Trigonal SrNi4O8 from first principles

The starting structure is Materials Project mp-18898.

We optimised the atoms and lattice with plane-wave PBEsol in our DFT code, keeping the symmetry. We then ran LDA+U (VASP; U = 4 eV on Co d, U = 6.2 eV on Ni d) and mBEEF (VASP) on the result. For comparison we relaxed it with r2SCAN (our DFT code).

Computing times, on virtual CPUs of a shared AMD EPYC server
Method | k-points | One run
PBEsol (our DFT code) | 6×6×6 | 60 s on 1 CPU
LDA+U (VASP) | 6×6×6 | not given
mBEEF (VASP) | 6×6×6 | not given
r2SCAN (our DFT code) | 6×6×6 | 78 s on 1 CPU
HSE06 (VASP) | 4×4×4 | not given
PBEsol+DMFT (w2dynamics) | 8×8×8 | not given
One run is the wall time to compute the 13-atom cell from scratch, at fixed geometry with those k-points, plus any analysis of its bands, orbitals and charges, which differs between methods. DMFT's k-points and times are for primitive cells, which can have fewer atoms, and one run covers its bands and all the iterations of its loop.

PBEsol often misses the gap of magnetic compounds like this one. mBEEF is a meta-GGA that was fitted to molecules, solids and adsorption together. The density of states is a broadened average over interpolated bands, and can be 20% or more from the value at the Fermi level itself. Bulk SrNi4O8 was computed with parallel spins. At its relaxed geometry under PBEsol, the lower of two antiparallel starts ends within 15 meV per magnetic atom, so the true order is left open.

The crystal is trigonal (R-3m). Its primitive cell in fractional coordinates:
a, b, c = 6.7, 6.7, 6.7 Å; α, β, γ = 49.91°, 49.91°, 49.91°
O 0.221 0.221 0.221
O 0.779 0.779 0.779
O 0.2729 0.7883 0.2729
O 0.7271 0.2117 0.7271
O 0.2729 0.2729 0.7883
O 0.7271 0.7271 0.2117
O 0.7883 0.2729 0.2729
O 0.2117 0.7271 0.7271
Ni 0.5 0.5 0.5
Ni 0 0 0.5
Ni 0.5 0 0
Ni 0 0.5 0
Sr 0 0 0

At 0 K, PBEsol finds it unstable against strain, though r2SCAN finds no imaginary vibration at the zone centre.

Property | Method and value
Formation energy (eV/atom) | PBEsol gives −1.195, r2SCAN gives −1.381
Density of states within 0.4 eV of E_F (states/eV per atom) | PBEsol gives 0.65, LDA+U gives 0.30, mBEEF gives 0.48, r2SCAN gives 0.35